Relaxed structures: GeSiCSn

Biaxial strain was applied to GeSiCSn in the (0001) plane. Positive strain is tensile. The atoms and the rest of the lattice relaxed, so that the only stress is the imposed one.

GeSiCSn (P3m1), +0.8% biaxial strain in the (0001) plane, relaxed in PBE:
{"group": "P3m1", "cell": {"a": 3.797, "c": 12.371}, "sites": [["C", "1a", 0, 0, 0.7694], ["C", "1b", "1/3", "2/3", 0.005], ["Ge", "1b", "1/3", "2/3", 0.4978], ["Ge", "1c", "2/3", "1/3", 0.2316], ["Si", "1b", "1/3", "2/3", 0.1585], ["Si", "1c", "2/3", "1/3", 0.427], ["Sn", "1a", 0, 0, 0.9486], ["Sn", "1b", "1/3", "2/3", 0.714]]}

GeSiCSn (P3m1), +1.6% biaxial strain in the (0001) plane, relaxed in PBE:
{"group": "P3m1", "cell": {"a": 3.827, "c": 12.343}, "sites": [["C", "1a", 0, 0, 0.7691], ["C", "1b", "1/3", "2/3", 0.005], ["Ge", "1b", "1/3", "2/3", 0.4973], ["Ge", "1c", "2/3", "1/3", 0.2313], ["Si", "1b", "1/3", "2/3", 0.1589], ["Si", "1c", "2/3", "1/3", 0.4275], ["Sn", "1a", 0, 0, 0.9488], ["Sn", "1b", "1/3", "2/3", 0.7142]]}

GeSiCSn (P3m1), +2.4% biaxial strain in the (0001) plane, relaxed in PBE:
{"group": "P3m1", "cell": {"a": 3.857, "c": 12.315}, "sites": [["C", "1a", 0, 0, 0.7689], ["C", "1b", "1/3", "2/3", 0.005], ["Ge", "1b", "1/3", "2/3", 0.4968], ["Ge", "1c", "2/3", "1/3", 0.2309], ["Si", "1b", "1/3", "2/3", 0.1593], ["Si", "1c", "2/3", "1/3", 0.4278], ["Sn", "1a", 0, 0, 0.949], ["Sn", "1b", "1/3", "2/3", 0.7143]]}

GeSiCSn (P3m1), +2.4% biaxial strain in the (0001) plane, other dimensions held, relaxed in PBE:
{"group": "P3m1", "cell": {"a": 3.857, "c": 12.402}, "sites": [["C", "1a", 0, 0, 0.7694], ["C", "1b", "1/3", "2/3", 0.0053], ["Ge", "1b", "1/3", "2/3", 0.4968], ["Ge", "1c", "2/3", "1/3", 0.2309], ["Si", "1b", "1/3", "2/3", 0.1589], ["Si", "1c", "2/3", "1/3", 0.4274], ["Sn", "1a", 0, 0, 0.9489], ["Sn", "1b", "1/3", "2/3", 0.7143]]}
